Relaxed structures from a DFT study of Nb on Mg's site in MgO (Fm-3m); neutral

They can include metastable forms, forms that only their symmetry keeps from distorting, and reference structures, such as a clean host or a free molecule. Many lattices were held, and may come from another functional.

A supercell with the defect (31 Mg, 1 Nb and 32 O atoms, net moment 3 μB), relaxed in r2SCAN:
64
Lattice="0 8.3859 0 -8.3859 0 0 0 0 8.3859" pbc="T T T"
O -6.181 0 0
Mg -4.192 0 0
O -2.204 0 0
Nb 0 -0.001 0
Mg -6.272 2.113 0
O -4.192 2.11 0
Mg -2.113 2.113 0
O 0.001 2.204 0
O -6.275 4.193 0
Mg -4.192 4.193 0
O -2.11 4.192 0
Mg 0 4.192 0
O 0.001 6.181 0
Mg -6.272 6.272 0
O -4.192 6.275 0
Mg -2.113 6.272 0
Mg -6.272 0 2.113
O -4.193 0 2.11
Mg -2.113 0 2.114
O -6.291 2.094 2.095
Mg -4.192 2.097 2.098
O -2.094 2.094 2.095
Mg 0 2.113 2.114
Mg -6.288 4.193 2.098
O -4.193 4.193 2.1
Mg -2.097 4.193 2.098
O 0 4.193 2.11
O -6.291 6.291 2.095
Mg -4.193 6.288 2.098
O -2.094 6.291 2.095
Mg 0 6.272 2.114
O 0 0 2.204
O -6.275 0 4.193
Mg -4.193 0 4.193
O -2.11 0 4.193
Mg 0.001 0 4.193
Mg -6.288 2.097 4.193
O -4.193 2.1 4.193
Mg -2.097 2.097 4.193
O 0 2.11 4.193
O -6.285 4.193 4.193
Mg -4.193 4.193 4.193
O -2.1 4.193 4.193
Mg 0 4.193 4.193
Mg -6.288 6.288 4.193
O -4.193 6.285 4.193
Mg -2.097 6.288 4.193
O 0 6.275 4.193
O 0 -0.001 6.182
Mg -6.272 0 6.272
O -4.193 -0.001 6.276
Mg -2.113 -0.001 6.272
O -6.291 2.094 6.291
Mg -4.192 2.097 6.288
O -2.094 2.094 6.291
Mg 0 2.113 6.272
Mg -6.288 4.192 6.288
O -4.193 4.192 6.286
Mg -2.097 4.192 6.288
O 0 4.192 6.275
O -6.291 6.291 6.291
Mg -4.193 6.288 6.288
O -2.094 6.291 6.291
Mg 0 6.272 6.272

A supercell with the defect (107 Mg, 1 Nb and 108 O atoms, net moment 3 μB), relaxed in r2SCAN:
216
Lattice="0 12.5789 0 -12.5789 0 0 0 0 12.5789" pbc="T T T"
O -10.366 0 0
Mg -8.354 0 0
O -6.289 0 0
Mg -4.224 0 0
O -2.212 0 0
Nb 0 0 0
Mg -10.464 2.115 0
O -8.374 2.107 0
Mg -6.289 2.106 0
O -4.205 2.107 0
Mg -2.114 2.115 0
O 0 2.212 0
O -10.471 4.205 0
Mg -8.38 4.199 0
O -6.289 4.198 0
Mg -4.198 4.198 0
O -2.107 4.205 0
Mg 0 4.224 0
Mg -10.473 6.289 0
O -8.38 6.289 0
Mg -6.289 6.289 0
O -4.198 6.289 0
Mg -2.106 6.289 0
O 0 6.289 0
O -10.472 8.374 0
Mg -8.38 8.38 0
O -6.289 8.38 0
Mg -4.199 8.38 0
O -2.107 8.374 0
Mg 0 8.354 0
O 0 10.366 0
Mg -10.464 10.464 0
O -8.374 10.472 0
Mg -6.289 10.473 0
O -4.205 10.472 0
Mg -2.114 10.464 0
Mg -10.464 0 2.115
O -8.374 0 2.107
Mg -6.289 0 2.106
O -4.205 0 2.107
Mg -2.114 0 2.115
O -10.483 2.096 2.096
Mg -8.381 2.098 2.098
O -6.289 2.099 2.099
Mg -4.198 2.098 2.099
O -2.096 2.096 2.096
Mg 0 2.115 2.115
Mg -10.48 4.198 2.099
O -8.384 4.194 2.099
Mg -6.289 4.195 2.099
O -4.194 4.194 2.099
Mg -2.098 4.198 2.099
O 0 4.205 2.107
O -10.48 6.289 2.099
Mg -8.384 6.289 2.099
O -6.289 6.289 2.099
Mg -4.195 6.289 2.099
O -2.099 6.289 2.099
Mg 0 6.289 2.106
Mg -10.48 8.381 2.098
O -8.385 8.385 2.099
Mg -6.289 8.384 2.099
O -4.194 8.385 2.098
Mg -2.098 8.381 2.098
O 0 8.374 2.107
O -10.483 10.483 2.096
Mg -8.381 10.481 2.098
O -6.289 10.48 2.099
Mg -4.198 10.48 2.098
O -2.096 10.483 2.096
Mg 0 10.464 2.115
O 0 0 2.213
O -10.472 0 4.205
Mg -8.38 0 4.199
O -6.289 0 4.198
Mg -4.199 0 4.199
O -2.107 0 4.205
Mg 0 0 4.224
Mg -10.48 2.098 4.198
O -8.384 2.099 4.194
Mg -6.289 2.099 4.195
O -4.194 2.099 4.194
Mg -2.098 2.098 4.198
O 0 2.107 4.205
O -10.48 4.194 4.194
Mg -8.385 4.194 4.194
O -6.289 4.194 4.194
Mg -4.194 4.194 4.194
O -2.099 4.194 4.194
Mg 0 4.199 4.199
Mg -10.48 6.289 4.195
O -8.385 6.289 4.194
Mg -6.289 6.289 4.194
O -4.194 6.289 4.194
Mg -2.099 6.289 4.195
O 0 6.289 4.198
O -10.48 8.385 4.194
Mg -8.385 8.385 4.194
O -6.289 8.385 4.194
Mg -4.194 8.385 4.194
O -2.099 8.385 4.194
Mg 0 8.38 4.199
Mg -10.48 10.481 4.198
O -8.385 10.48 4.194
Mg -6.289 10.48 4.195
O -4.194 10.48 4.194
Mg -2.098 10.48 4.198
O 0 10.472 4.205
Mg -10.473 0 6.289
O -8.38 0 6.289
Mg -6.289 0 6.289
O -4.198 0 6.289
Mg -2.106 0 6.289
O 0 0 6.289
O -10.48 2.099 6.29
Mg -8.384 2.099 6.29
O -6.289 2.098 6.29
Mg -4.195 2.099 6.29
O -2.099 2.099 6.29
Mg 0 2.106 6.29
Mg -10.48 4.195 6.29
O -8.385 4.194 6.29
Mg -6.289 4.194 6.29
O -4.194 4.194 6.29
Mg -2.099 4.195 6.29
O 0 4.198 6.29
O -10.48 6.289 6.289
Mg -8.384 6.289 6.289
O -6.289 6.289 6.289
Mg -4.194 6.289 6.289
O -2.098 6.289 6.289
Mg 0 6.289 6.289
Mg -10.48 8.384 6.289
O -8.385 8.385 6.289
Mg -6.289 8.384 6.289
O -4.194 8.385 6.289
Mg -2.099 8.384 6.289
O 0 8.38 6.289
O -10.48 10.48 6.289
Mg -8.384 10.48 6.289
O -6.289 10.48 6.289
Mg -4.195 10.48 6.289
O -2.099 10.48 6.289
Mg 0 10.473 6.289
O -10.472 0 8.374
Mg -8.38 0 8.38
O -6.289 0 8.381
Mg -4.199 0 8.38
O -2.107 0 8.374
Mg 0 0 8.355
Mg -10.48 2.098 8.381
O -8.384 2.098 8.385
Mg -6.289 2.098 8.384
O -4.194 2.098 8.385
Mg -2.098 2.098 8.381
O 0 2.107 8.374
O -10.48 4.194 8.385
Mg -8.385 4.194 8.385
O -6.289 4.194 8.385
Mg -4.194 4.194 8.385
O -2.099 4.194 8.385
Mg 0 4.198 8.38
Mg -10.48 6.289 8.384
O -8.385 6.289 8.385
Mg -6.289 6.289 8.385
O -4.194 6.289 8.385
Mg -2.099 6.289 8.384
O 0 6.289 8.381
O -10.48 8.384 8.385
Mg -8.385 8.385 8.385
O -6.289 8.384 8.385
Mg -4.194 8.385 8.385
O -2.099 8.384 8.385
Mg 0 8.38 8.38
Mg -10.48 10.48 8.381
O -8.385 10.48 8.385
Mg -6.289 10.48 8.384
O -4.194 10.48 8.385
Mg -2.098 10.48 8.381
O 0 10.471 8.374
O 0 0 10.367
Mg -10.464 0 10.464
O -8.374 0 10.472
Mg -6.289 0 10.473
O -4.205 0 10.472
Mg -2.115 0 10.464
O -10.483 2.096 10.483
Mg -8.381 2.098 10.481
O -6.289 2.099 10.48
Mg -4.198 2.098 10.481
O -2.096 2.096 10.483
Mg 0 2.115 10.464
Mg -10.48 4.198 10.481
O -8.384 4.194 10.48
Mg -6.289 4.195 10.48
O -4.194 4.194 10.48
Mg -2.098 4.197 10.481
O 0 4.205 10.472
O -10.48 6.289 10.48
Mg -8.384 6.289 10.48
O -6.289 6.289 10.48
Mg -4.195 6.289 10.48
O -2.099 6.289 10.48
Mg 0 6.289 10.473
Mg -10.48 8.381 10.48
O -8.385 8.384 10.48
Mg -6.289 8.384 10.48
O -4.194 8.384 10.48
Mg -2.098 8.381 10.48
O 0 8.374 10.472
O -10.483 10.483 10.483
Mg -8.381 10.48 10.48
O -6.289 10.48 10.48
Mg -4.198 10.48 10.48
O -2.096 10.482 10.483
Mg 0 10.464 10.464

A supercell with the defect (31 Mg, 1 Nb and 32 O atoms, net moment 3 μB), relaxed in HSE06 with r2SCAN's correction to the forces for the k-mesh:
64
Lattice="0 8.3936 0 -8.3936 0 0 0 0 8.3936" pbc="T T T"
O -6.193 0 0
Mg -4.196 0 0
O -2.2 0 0
Nb 0 0 0
Mg -6.278 2.114 0
O -4.196 2.111 0
Mg -2.114 2.114 0
O 0.001 2.2 0
O -6.281 4.196 0
Mg -4.196 4.196 0
O -2.111 4.196 0
Mg 0 4.196 0
O 0 6.193 0
Mg -6.278 6.278 0
O -4.196 6.281 0
Mg -2.114 6.278 0
Mg -6.278 0 2.115
O -4.196 0 2.112
Mg -2.114 0 2.115
O -6.297 2.096 2.097
Mg -4.196 2.099 2.1
O -2.096 2.096 2.097
Mg 0 2.114 2.115
Mg -6.294 4.196 2.1
O -4.196 4.196 2.102
Mg -2.099 4.196 2.1
O 0 4.196 2.112
O -6.297 6.297 2.097
Mg -4.196 6.294 2.1
O -2.096 6.297 2.097
Mg 0 6.278 2.115
O 0 -0.001 2.2
O -6.281 0 4.197
Mg -4.196 0 4.197
O -2.111 0 4.197
Mg 0 0 4.197
Mg -6.294 2.099 4.197
O -4.196 2.102 4.197
Mg -2.099 2.099 4.197
O 0 2.111 4.197
O -6.291 4.196 4.197
Mg -4.196 4.196 4.197
O -2.102 4.196 4.197
Mg 0 4.196 4.197
Mg -6.294 6.294 4.197
O -4.196 6.291 4.197
Mg -2.099 6.294 4.197
O 0 6.281 4.197
O 0.001 0 6.193
Mg -6.278 0 6.279
O -4.196 0 6.282
Mg -2.114 0 6.279
O -6.296 2.096 6.297
Mg -4.196 2.099 6.294
O -2.096 2.096 6.297
Mg 0 2.114 6.279
Mg -6.293 4.196 6.294
O -4.196 4.196 6.292
Mg -2.099 4.196 6.294
O 0 4.196 6.282
O -6.297 6.297 6.297
Mg -4.196 6.294 6.294
O -2.096 6.297 6.297
Mg 0 6.278 6.279

A supercell with the defect (31 Mg, 1 Nb and 32 O atoms, net moment 3 μB), relaxed in PBEsol with r2SCAN's correction to the forces for the k-mesh:
64
Lattice="0 8.4158 0 -8.4158 0 0 0 0 8.4158" pbc="T T T"
Mg -4.207 0 0
O -2.2 0 -0.001
Nb 0 -0.001 0
Mg -6.298 2.117 0
O -4.208 2.115 0
Mg -2.117 2.118 0
O 0 2.2 0.001
O -6.3 4.207 0
Mg -4.207 4.207 0
O -2.115 4.208 0
Mg 0 4.207 0
O -8.415 6.215 -0.001
Mg -6.297 6.297 0
O -4.207 6.3 0
Mg -2.117 6.298 0
O -6.215 8.415 0.001
Mg -6.297 0 2.118
O -4.207 0 2.115
Mg -2.117 0 2.118
O -6.313 2.102 2.102
Mg -4.207 2.104 2.105
O -2.102 2.102 2.102
Mg 0 2.118 2.118
Mg -6.31 4.207 2.105
O -4.207 4.208 2.107
Mg -2.104 4.208 2.105
O 0 4.208 2.115
O -6.313 6.313 2.102
Mg -4.207 6.311 2.105
O -2.102 6.313 2.102
Mg 0.001 6.298 2.118
O -8.415 0 2.201
O -6.3 0 4.208
Mg -4.207 0 4.208
O -2.115 0 4.208
Mg 0 0 4.208
Mg -6.311 2.104 4.208
O -4.207 2.107 4.208
Mg -2.104 2.104 4.208
O 0 2.115 4.208
O -6.308 4.207 4.208
Mg -4.207 4.207 4.208
O -2.107 4.208 4.208
Mg 0 4.207 4.208
Mg -6.31 6.31 4.208
O -4.207 6.308 4.208
Mg -2.104 6.311 4.208
O 0 6.3 4.208
O 0 8.415 6.215
Mg -6.298 -0.001 6.298
O -4.208 0 6.3
Mg -2.117 0 6.298
O -6.313 2.102 6.314
Mg -4.208 2.104 6.311
O -2.102 2.102 6.313
Mg 0 2.117 6.298
Mg -6.311 4.207 6.311
O -4.207 4.207 6.309
Mg -2.104 4.207 6.311
O 0 4.207 6.3
O -6.313 6.313 6.313
Mg -4.207 6.31 6.311
O -2.102 6.313 6.313
Mg 0 6.297 6.298
